Relaxed structures: In2GaAlO6

Biaxial strain was applied to In2GaAlO6 in the (0001) plane. Positive strain is tensile. The atoms and the rest of the lattice relaxed, so that the only stress is the imposed one.

In2GaAlO6 (P-6m2), -0.75% biaxial strain in the (0001) plane, relaxed in PBE (VASP):
{"group": "P-6m2", "cell": {"a": 3.304, "c": 12.204}, "sites": [["Al", "1f", "2/3", "1/3", 0.5], ["Ga", "1c", "1/3", "2/3", 0], ["In", "2g", 0, 0, 0.2546], ["O", "1a", 0, 0, 0], ["O", "1b", 0, 0, 0.5], ["O", "2h", "1/3", "2/3", 0.1646], ["O", "2i", "2/3", "1/3", 0.3447]]}

In2GaAlO6 (P-6m2), -1.5% biaxial strain in the (0001) plane, relaxed in PBE (VASP):
{"group": "P-6m2", "cell": {"a": 3.279, "c": 12.284}, "sites": [["Al", "1f", "2/3", "1/3", 0.5], ["Ga", "1c", "1/3", "2/3", 0], ["In", "2g", 0, 0, 0.2546], ["O", "1a", 0, 0, 0], ["O", "1b", 0, 0, 0.5], ["O", "2h", "1/3", "2/3", 0.1641], ["O", "2i", "2/3", "1/3", 0.3452]]}

In2GaAlO6 (P-6m2), -2.25% biaxial strain in the (0001) plane, relaxed in PBE (VASP):
{"group": "P-6m2", "cell": {"a": 3.254, "c": 12.362}, "sites": [["Al", "1f", "2/3", "1/3", 0.5], ["Ga", "1c", "1/3", "2/3", 0], ["In", "2g", 0, 0, 0.2546], ["O", "1a", 0, 0, 0], ["O", "1b", 0, 0, 0.5], ["O", "2h", "1/3", "2/3", 0.1636], ["O", "2i", "2/3", "1/3", 0.3457]]}

In2GaAlO6 (P-6m2), -2.25% biaxial strain in the (0001) plane, other dimensions held, relaxed in PBE (VASP):
{"group": "P-6m2", "cell": {"a": 3.254, "c": 12.123}, "sites": [["Al", "1f", "2/3", "1/3", 0.5], ["Ga", "1c", "1/3", "2/3", 0], ["In", "2g", 0, 0, 0.2545], ["O", "1a", 0, 0, 0], ["O", "1b", 0, 0, 0.5], ["O", "2h", "1/3", "2/3", 0.1639], ["O", "2i", "2/3", "1/3", 0.3452]]}
